Relaxed structures: Cu2SiS3

In Cu2SiS3, one Cu atom in 12 was replaced by Zn, Ag or Cd. All runs used one cell of 36 atoms, in which the atoms and the lattice relaxed.

Zn substituting for Cu in Cu2SiS3 (Cmc21), 1 in 12, spin-polarized, relaxed in HSE06:
36
Lattice="-5.5054 3.1121 -6.0891 5.5025 3.1012 -6.0922 0.008 -6.5087 -6.2451" pbc="T T T"
Si 0.003 1.991 -15.465
Cu -1.745 -1.232 -15.4
Cu 1.781 -1.23 -15.398
S 0.002 2.024 -13.199
S -1.759 -1.359 -13.095
S 1.768 -1.344 -13.09
Si 0.009 -2.303 -12.509
Si 0.025 4.059 -12.396
Cu -3.77 -2.316 -12.316
Cu 3.779 -2.284 -12.326
Cu -1.781 0.813 -12.242
Cu 1.822 0.836 -12.25
S 0.002 -2.44 -10.284
S 0 4.016 -10.146
S -3.769 -2.119 -10.014
S 3.773 -2.133 -10.015
S -1.751 0.98 -9.935
S 1.749 0.978 -9.932
Si -0.035 -4.522 -9.544
Si -0.001 1.967 -9.388
Cu -1.751 -1.248 -9.212
Cu 1.76 -1.243 -9.236
Cu -3.65 2.03 -9.108
Cu 3.643 2.053 -9.138
S 0.021 -4.342 -7.388
S -0.023 2.135 -7.118
S 1.729 -1.352 -6.924
S -1.719 -1.297 -6.914
S -3.743 1.987 -6.82
S 3.765 1.992 -6.836
Si -0.041 -2.394 -6.194
Zn 1.836 0.822 -6.183
Cu -1.795 0.87 -6.184
S -1.824 1.087 -3.908
S 1.791 1.08 -3.88
S -0.006 -2.139 -3.847

Zn substituting for Cu in Cu2SiS3 (Cmc21), 1 in 12, spin-polarized, relaxed in PBEsol:
36
Lattice="-5.4112 3.0573 -6.0201 5.4158 3.0531 -6.0264 0.0059 -6.3916 -6.1713" pbc="T T T"
Si 0.011 1.843 -15.326
Cu -1.708 -1.286 -15.187
Cu 1.744 -1.286 -15.189
S 0.007 1.952 -13.073
S -1.758 -1.299 -12.939
S 1.775 -1.285 -12.941
Si 0.014 -2.257 -12.285
Cu -3.667 -2.283 -12.165
Cu 3.679 -2.259 -12.17
Si 0.041 4.001 -12.238
Cu -1.72 0.816 -12.129
Cu 1.759 0.833 -12.141
S -0.001 -2.26 -10.038
S 0.008 3.985 -9.986
S -3.641 -2.194 -9.92
S 3.653 -2.2 -9.923
S -1.783 0.93 -9.886
S 1.791 0.93 -9.892
Si -0.034 -4.365 -9.37
Si 0.005 1.885 -9.293
Cu -1.768 -1.201 -9.094
Cu 1.778 -1.199 -9.12
Cu -3.637 1.957 -9.056
Cu 3.636 1.974 -9.084
S 0.012 -4.226 -7.117
S -0.034 2.076 -7.029
S 1.77 -1.258 -6.873
S -1.77 -1.181 -6.851
S -3.639 1.986 -6.811
S 3.698 2.008 -6.834
Si -0.04 -2.217 -6.213
Cu -1.759 0.936 -6.07
Zn 1.801 0.901 -6.084
S -0.002 -2.166 -3.949
S -1.804 1.051 -3.831
S 1.784 1.05 -3.788

Zn substituting for Cu in Cu2SiS3 (Cmc21), 1 in 12, spin-polarized, relaxed in r2SCAN:
36
Lattice="-5.4558 3.0772 -6.0647 5.4532 3.0693 -6.0665 0.0055 -6.4454 -6.2228" pbc="T T T"
Si 0.003 1.954 -15.407
Cu -1.725 -1.242 -15.331
Cu 1.755 -1.241 -15.331
S -1.764 -1.326 -13.052
S 0.001 1.98 -13.138
S 1.768 -1.313 -13.05
Si 0.007 -2.275 -12.446
Cu -3.722 -2.295 -12.267
Cu 3.723 -2.268 -12.272
Si 0.03 4.028 -12.338
Cu -1.763 0.816 -12.197
Cu 1.794 0.836 -12.205
S -0.003 -2.391 -10.213
S 0.002 4.003 -10.083
S -3.715 -2.13 -9.992
S 3.718 -2.139 -9.992
S -1.756 0.946 -9.917
S 1.754 0.944 -9.917
Si -0.037 -4.491 -9.489
Si 0 1.934 -9.349
Cu -1.742 -1.245 -9.176
Cu 1.746 -1.241 -9.199
Cu -3.611 1.999 -9.073
Cu 3.602 2.017 -9.098
S 0.013 -4.324 -7.331
S -0.031 2.091 -7.077
S -1.73 -1.263 -6.905
S 1.73 -1.332 -6.919
S -3.682 1.983 -6.811
S 3.719 1.996 -6.828
Si -0.048 -2.366 -6.174
Zn 1.822 0.821 -6.152
Cu -1.77 0.876 -6.15
S -1.83 1.058 -3.897
S 1.803 1.057 -3.86
S -0.004 -2.101 -3.828

Ag substituting for Cu in Cu2SiS3 (Cmc21), 1 in 12, relaxed in HSE06:
36
Lattice="-5.5344 3.2231 -6.0797 5.5398 3.2292 -6.0813 -0.0026 -6.4743 -6.092" pbc="T T T"
Si 0.01 2.14 -15.392
Cu 1.781 -1.058 -15.218
Cu -1.752 -1.022 -15.194
S 0.016 2.269 -13.146
S -1.775 -1.15 -12.896
S 1.746 -1.181 -12.916
Si -0.026 -2.147 -12.362
Si 0.049 4.325 -12.362
Cu -3.751 -2.205 -12.18
Cu 3.714 -2.184 -12.151
Cu -1.73 1.041 -12.167
Cu 1.79 1.03 -12.171
S -0.01 -2.289 -10.114
S -0.007 4.211 -10.116
S -3.774 -2.076 -9.874
S 3.775 -2.058 -9.866
S -1.764 1.151 -9.886
S 1.754 1.173 -9.866
Si -0.014 -4.329 -9.278
Si -0.017 2.163 -9.334
Cu 1.763 -1.05 -9.189
Cu 3.757 2.191 -9.181
Cu -1.784 -1.061 -9.136
Cu -3.744 2.132 -9.114
S -0.118 2.317 -7.116
S -0.052 -4.246 -7.036
S 1.774 -1.349 -6.911
S 3.885 2.136 -6.888
S -1.756 -1.192 -6.834
S -3.717 2.05 -6.811
Si -0.009 -2.204 -6.275
Cu -1.773 0.994 -6.076
Ag 1.792 0.991 -6.074
S 0.005 -2.266 -4.028
S -1.765 1.175 -3.79
S 1.775 1.165 -3.609

Ag substituting for Cu in Cu2SiS3 (Cmc21), 1 in 12, relaxed in PBEsol:
36
Lattice="-5.435 3.1612 -6.0342 5.438 3.1649 -6.035 -0.0018 -6.3392 -6.0415" pbc="T T T"
Si 0.008 2.085 -15.27
Cu 1.748 -1.051 -15.097
Cu -1.71 -1.014 -15.065
S 0.015 2.179 -13.016
S -1.784 -1.084 -12.817
S 1.762 -1.109 -12.843
Si -0.021 -2.08 -12.262
Si 0.036 4.258 -12.261
Cu -3.682 -2.131 -12.078
Cu 3.648 -2.115 -12.058
Cu -1.703 1.048 -12.067
Cu 1.754 1.038 -12.075
S -0.009 -2.189 -10.008
S -0.006 4.177 -10.007
S -3.659 -2.069 -9.822
S 3.664 -2.056 -9.819
S -1.778 1.088 -9.831
S 1.769 1.11 -9.819
Si -0.016 2.103 -9.265
Si -0.011 -4.25 -9.197
Cu -1.75 -1.059 -9.061
Cu 1.739 -1.05 -9.115
Cu 3.689 2.129 -9.105
Cu -3.677 2.064 -9.03
S -0.129 2.235 -7.046
S -0.037 -4.196 -6.947
S 1.786 -1.274 -6.882
S 3.761 2.126 -6.86
S -1.768 -1.125 -6.807
S -3.617 2.052 -6.777
Si -0.005 -2.132 -6.219
Cu -1.745 0.998 -6.024
Ag 1.731 1.002 -5.993
S 0.007 -2.17 -3.966
S -1.775 1.116 -3.784
S 1.79 1.101 -3.58

Ag substituting for Cu in Cu2SiS3 (Cmc21), 1 in 12, relaxed in r2SCAN:
36
Lattice="-5.4813 3.1881 -6.0669 5.4868 3.1941 -6.0687 -0.0025 -6.4023 -6.0784" pbc="T T T"
Si 0.01 2.108 -15.355
Cu 1.766 -1.059 -15.184
Cu -1.73 -1.019 -15.154
S 0.016 2.217 -13.101
S -1.778 -1.115 -12.881
S 1.751 -1.144 -12.907
Si -0.025 -2.112 -12.333
Si 0.046 4.289 -12.33
Cu -3.712 -2.166 -12.147
Cu 3.673 -2.146 -12.125
Cu -1.715 1.046 -12.137
Cu 1.774 1.035 -12.143
S -0.01 -2.235 -10.078
S -0.006 4.194 -10.076
S -3.715 -2.074 -9.868
S 3.719 -2.058 -9.865
S -1.77 1.117 -9.881
S 1.76 1.139 -9.862
Si -0.017 2.13 -9.313
Si -0.015 -4.288 -9.248
Cu 1.753 -1.053 -9.173
Cu 3.72 2.155 -9.161
Cu -1.768 -1.062 -9.114
Cu -3.706 2.091 -9.086
S -0.126 2.274 -7.095
S -0.049 -4.224 -6.998
S 1.778 -1.324 -6.92
S 3.831 2.135 -6.895
S -1.76 -1.156 -6.837
S -3.663 2.049 -6.809
Si -0.008 -2.169 -6.257
Cu -1.757 0.997 -6.059
Ag 1.77 0.986 -6.038
S 0.007 -2.213 -4.003
S -1.768 1.142 -3.798
S 1.781 1.132 -3.591

Cd substituting for Cu in Cu2SiS3 (Cmc21), 1 in 12, spin-polarized, relaxed in HSE06:
36
Lattice="-5.5259 3.3247 -6.2212 5.5185 3.327 -6.2135 -0.0057 -6.352 -6.0607" pbc="T T T"
Si 0.001 2.387 -15.643
Cu 1.823 -0.8 -15.467
Cu -1.799 -0.771 -15.44
S 0 2.468 -13.369
S -1.814 -0.902 -13.155
S 1.774 -0.916 -13.175
Si 0.046 4.494 -12.577
Si -0.024 -1.778 -12.544
Cu -1.754 1.26 -12.36
Cu 1.809 1.264 -12.362
Cu -3.66 -1.996 -12.223
Cu 3.61 -1.943 -12.203
S -0.009 -2.043 -10.399
S -0.011 4.377 -10.341
S -1.779 1.323 -10.067
S 1.756 1.341 -10.038
S -3.731 -1.903 -9.926
S 3.73 -1.895 -9.916
Si -0.023 2.321 -9.534
Cu -1.708 -0.881 -9.251
Cu 1.693 -0.87 -9.317
Cu 3.734 2.384 -9.308
Si -0.065 -4.006 -9.185
Cu -3.746 2.308 -9.236
S -0.134 2.492 -7.304
S 1.721 -1.269 -6.997
S 3.85 2.221 -6.99
S -1.714 -1.107 -6.923
S -3.718 2.143 -6.933
S -0.023 -4.265 -6.829
Si -0.043 -2.199 -6.261
Cu -1.762 1.096 -6.161
Cd 1.732 1.09 -6.149
S -0.003 -2.204 -4.01
S -1.716 1.221 -3.869
S 1.71 1.216 -3.672

Cd substituting for Cu in Cu2SiS3 (Cmc21), 1 in 12, spin-polarized, relaxed in PBEsol:
36
Lattice="-5.4325 3.2653 -6.1617 5.4226 3.2667 -6.1521 -0.0061 -6.2289 -5.997" pbc="T T T"
Si -0.001 2.325 -15.493
Cu -1.769 -0.766 -15.27
Cu 1.783 -0.804 -15.306
S -0.001 2.374 -13.207
S 1.797 -0.856 -13.059
S -1.83 -0.845 -13.027
Si -0.019 -1.708 -12.401
Si 0.044 4.428 -12.449
Cu -1.734 1.271 -12.234
Cu 1.768 1.273 -12.245
Cu -3.599 -1.949 -12.1
Cu 3.551 -1.907 -12.086
S -0.01 -1.974 -10.236
S -0.015 4.351 -10.203
S -1.798 1.265 -9.987
S 1.768 1.287 -9.974
S -3.619 -1.909 -9.851
S 3.616 -1.9 -9.846
Si -0.026 2.267 -9.439
Cu -1.696 -0.865 -9.155
Cu 1.682 -0.848 -9.216
Cu 3.673 2.311 -9.225
Si -0.08 -3.93 -9.062
Cu -3.69 2.233 -9.14
S -0.155 2.425 -7.206
S 1.731 -1.215 -6.971
S 3.756 2.22 -6.966
S -1.733 -1.027 -6.887
S -3.608 2.135 -6.886
S -0.016 -4.216 -6.742
Si -0.047 -2.121 -6.211
Cu -1.705 1.113 -6.106
Cd 1.694 1.092 -6.051
S -0.001 -2.125 -3.954
S -1.723 1.16 -3.858
S 1.707 1.157 -3.599

Cd substituting for Cu in Cu2SiS3 (Cmc21), 1 in 12, spin-polarized, relaxed in r2SCAN:
36
Lattice="-5.477 3.2938 -6.201 5.4673 3.2952 -6.1917 -0.0061 -6.2875 -6.0377" pbc="T T T"
Si -0.001 2.353 -15.583
Cu -1.784 -0.769 -15.373
Cu 1.801 -0.805 -15.405
S 0 2.416 -13.3
S -1.821 -0.869 -13.108
S 1.783 -0.885 -13.136
Si -0.024 -1.737 -12.483
Si 0.046 4.462 -12.53
Cu -1.747 1.27 -12.314
Cu 1.79 1.271 -12.319
Cu -3.628 -1.972 -12.18
Cu 3.575 -1.928 -12.163
S -0.01 -1.995 -10.337
S -0.015 4.369 -10.285
S -1.788 1.294 -10.046
S 1.758 1.314 -10.022
S -3.676 -1.908 -9.908
S 3.674 -1.899 -9.901
Si -0.027 2.296 -9.497
Cu 1.695 -0.86 -9.281
Cu 3.701 2.343 -9.283
Cu -1.71 -0.873 -9.217
Cu -3.716 2.265 -9.201
Si -0.074 -3.972 -9.139
S -0.151 2.459 -7.266
S 1.723 -1.248 -7.002
S 3.806 2.223 -6.997
S -1.72 -1.065 -6.919
S -3.66 2.139 -6.923
S -0.023 -4.242 -6.793
Si -0.045 -2.162 -6.243
Cu -1.729 1.106 -6.146
Cd 1.713 1.09 -6.109
S -0.001 -2.162 -3.985
S -1.722 1.188 -3.876
S 1.71 1.183 -3.637
